Computed properties of MnFe4PdPt2 (Pmmm)

This crystal was modelled from MnFe4PdNi2 (Pmmm; itself made from MnFe by substitution) by replacing Ni by Pt.

We optimised the atoms and lattice with plane-wave PBEsol in VASP, keeping the symmetry. We then ran r2SCAN (VASP) and OFR2 (VASP) on the result. For comparison we relaxed it with the machine-learned potential MACE-MPA-0.

Computing times, on virtual CPUs of a shared Intel Xeon server
Method | k-points | One run
PBEsol (VASP) | 10×7×7 | not given
r2SCAN (VASP) | 10×7×7 | not given
OFR2 (VASP) | 10×7×7 | not given
MACE-MPA-0 | n/a | under 1 s on 1 CPU
PBEsol+DMFT (w2dynamics) | 10×6×6 | 11 min on 16 CPUs
One run is the wall time to compute the 8-atom cell from scratch, at fixed geometry with those k-points, plus any analysis of its bands, orbitals and charges, which differs between methods. DMFT's k-points and times are for primitive cells, which can have fewer atoms, and one run covers its bands and all the iterations of its loop.

The formation energy's elemental references include antiferromagnetic fcc Mn. OFR2 is an orbital-free form of r2SCAN, made for metals, which takes the density's Laplacian in place of the kinetic energy density. The density of states is a broadened average over interpolated bands, and can be 20% or more from the value at the Fermi level itself. Bulk MnFe4PdPt2 was computed with parallel spins. At its relaxed geometry under PBEsol, one antiparallel start ends about 30 meV per magnetic atom higher, and no other order was tried.

{"space_group": "Pmmm (No. 47)", "abc_angstrom": [3.795, 5.244, 5.28], "angles": [90, 90, 90], "sites": [["Mn", "1f", 0.5, 0.5, 0], ["Fe", "4u", 0, 0.2508, 0.2496], ["Pt", "1b", 0.5, 0, 0], ["Pt", "1d", 0.5, 0, 0.5], ["Pd", "1h", 0.5, 0.5, 0.5]]}

At 0 K, MACE-MPA-0 finds no imaginary vibration in a supercell of 64 atoms.

Formation energy (eV/atom): PBEsol gives −0.025, MACE-MPA-0 gives −0.104
Spin moment per atom (μB): PBEsol gives 1.94, r2SCAN gives 2.12, OFR2 gives 2.03
Volume per atom (Å³): PBEsol gives 13.13, MACE-MPA-0 gives 13.70
Bulk modulus (GPa): MACE-MPA-0 gives 160
Density of states at E_F (states/eV per atom): PBEsol gives 0.88, r2SCAN gives 0.46, OFR2 gives 0.64

It has no band gap in PBEsol, and the states at the Fermi level are mainly Fe d. Dynamical mean-field theory (PBEsol+DMFT in w2dynamics; U = 6.6 eV and J = 0.82 eV on Fe d; U = 6 eV and J = 0.76 eV on Mn d; U = 5.1 eV and J = 0.7 eV on Pd d) describes the paramagnet at 600 K. Such results depend on U and J. The paramagnet is a bad metal, in which d electrons of Mn and Fe scatter too strongly to form quasiparticles, so it has no mass enhancement. It has unscreened d moments of up to 3.6 μB.